Relaxed structures: Nb3MoCo8

One point defect at a time was put into Nb3MoCo8: Nb vacancy (next to 12 Co, 1 Mo and 3 Nb); N interstitial. The perfect cell has 36 atoms. Its lattice was held, and the atoms relaxed.

Nb3MoCo8 (P3m1), spin-polarized, relaxed in PBEsol:
{"group": "P3m1", "cell": {"a": 4.684, "c": 7.631}, "sites": [["Co", "1b", "1/3", "2/3", 0.0006], ["Co", "1b", "1/3", "2/3", 0.4987], ["Co", "3d", 0.1646, 0.3293, 0.2494], ["Co", "3d", 0.501, 0.0019, 0.7505], ["Mo", "1a", 0, 0, 0.9367], ["Nb", "1a", 0, 0, 0.575], ["Nb", "1c", "2/3", "1/3", 0.0573], ["Nb", "1c", "2/3", "1/3", 0.4319]]}

A neutral Nb vacancy (next to 12 Co, 1 Mo and 3 Nb) in Nb3MoCo8 (P3m1), 36-atom cell, spin-polarized, relaxed in r2SCAN:
{"group": "P31m", "cell": {"a": 8.264, "c": 7.827}, "sites": [["Co", "3c", 0, 0.163, 0.7544], ["Co", "3c", 0, 0.3362, 0.0001], ["Co", "3c", 0, 0.3366, 0.5], ["Co", "3c", 0, 0.5044, 0.2502], ["Co", "6d", 0.1637, 0.8343, 0.25], ["Co", "6d", 0.1681, 0.5053, 0.7498], ["Mo", "1a", 0, 0, 0.071], ["Mo", "2b", "1/3", "2/3", 0.0559], ["Nb", "2b", "1/3", "2/3", 0.4361], ["Nb", "3c", 0, 0.6686, 0.9461], ["Nb", "3c", 0, 0.69, 0.5564]]}

A neutral Nb vacancy (next to 12 Co, 1 Mo and 3 Nb) in Nb3MoCo8 (P3m1), 36-atom cell, spin-polarized, relaxed in PBEsol:
{"group": "P31m", "cell": {"a": 8.113, "c": 7.631}, "sites": [["Co", "3c", 0, 0.1645, 0.7587], ["Co", "3c", 0, 0.3368, 0.9982], ["Co", "3c", 0, 0.3402, 0.5006], ["Co", "3c", 0, 0.5024, 0.2498], ["Co", "6d", 0.1662, 0.8319, 0.247], ["Co", "6d", 0.1685, 0.5045, 0.7484], ["Mo", "1a", 0, 0, 0.0949], ["Mo", "2b", "1/3", "2/3", 0.0728], ["Nb", "2b", "1/3", "2/3", 0.4364], ["Nb", "3c", 0, 0.6638, 0.9357], ["Nb", "3c", 0, 0.7011, 0.5537]]}

A neutral N interstitial in Nb3MoCo8 (P3m1), 36-atom cell, spin-polarized, relaxed in r2SCAN:
37
Lattice="0 0 7.8272 0 8.2643 0 -7.1571 -4.1322 0" pbc="T T T"
Co -7.009 -1.463 0.043
Co -4.71 2.694 0.024
Co -2.303 6.864 0.024
Nb -4.63 5.428 0.296
Nb -2.332 1.308 0.48
Nb -7.07 1.366 0.48
Co -7.102 -2.81 1.967
Co -5.889 -0.709 1.967
Co -3.565 -0.709 1.952
Co -4.737 1.325 1.968
Co -5.94 3.442 1.952
Co -3.516 3.439 1.995
Co -2.351 5.458 1.995
Co -1.13 7.572 1.968
Co -1.145 3.416 2.07
Nb -4.753 5.499 3.353
Nb -2.389 1.427 3.475
Nb -0.045 5.487 3.475
Co -7.142 -1.386 3.949
Co -2.35 -1.353 3.898
Co -4.775 2.712 3.898
Nb -4.782 0.001 4.417
Nb -0.006 0.009 4.417
Nb -2.471 4.182 4.61
Co -3.647 -1.861 5.797
Co -4.983 4.089 5.797
Co -5.995 -2.048 5.871
Co -2.328 0.051 5.9
Co -5.98 1.991 5.9
Co -3.578 2.02 5.901
Co -1.214 2.059 5.919
Co -0.004 4.154 5.919
Co -1.153 6.221 5.901
N -3.433 4.737 6.463
Mo -4.705 -0.022 7.407
Mo -7.105 4.085 7.407
Mo -2.101 3.968 7.625

A neutral N interstitial in Nb3MoCo8 (P3m1), 36-atom cell, spin-polarized, relaxed in PBEsol:
37
Lattice="0 0 7.6307 0 8.1127 0 -7.0258 -4.0564 0" pbc="T T T"
Co -4.666 2.633 0.002
Co -2.272 6.781 0.002
Co -6.919 -1.414 0.074
Nb -4.513 5.31 0.386
Nb -2.372 1.221 0.48
Nb -6.927 1.444 0.48
Co -6.965 -2.747 1.948
Co -5.787 -0.707 1.948
Co -3.485 -0.7 1.905
Co -4.643 1.304 1.912
Co -5.82 3.368 1.905
Co -3.465 3.352 1.945
Co -2.294 5.381 1.945
Co -1.108 7.425 1.912
Co -1.125 3.354 2.031
Nb -2.31 1.4 3.308
Nb -4.658 5.393 3.256
Nb -0.026 5.356 3.308
Co -2.301 -1.29 3.796
Co -4.717 2.638 3.796
Co -6.964 -1.388 3.874
Nb -4.681 0.048 4.359
Nb -0.04 8.087 4.359
Nb -2.366 4.071 4.518
Co -3.549 -1.853 5.651
Co -2.314 0.046 5.738
Co -5.881 1.982 5.738
Co -3.524 1.993 5.713
Co -4.853 4 5.651
Co -1.146 6.112 5.713
Co -5.87 -2.019 5.758
Co -7.025 -0.004 5.77
Co -1.167 2.029 5.77
N -3.366 4.648 6.351
Mo -6.997 -3.969 7.162
Mo -4.745 -0.068 7.162
Mo -1.995 3.856 7.426
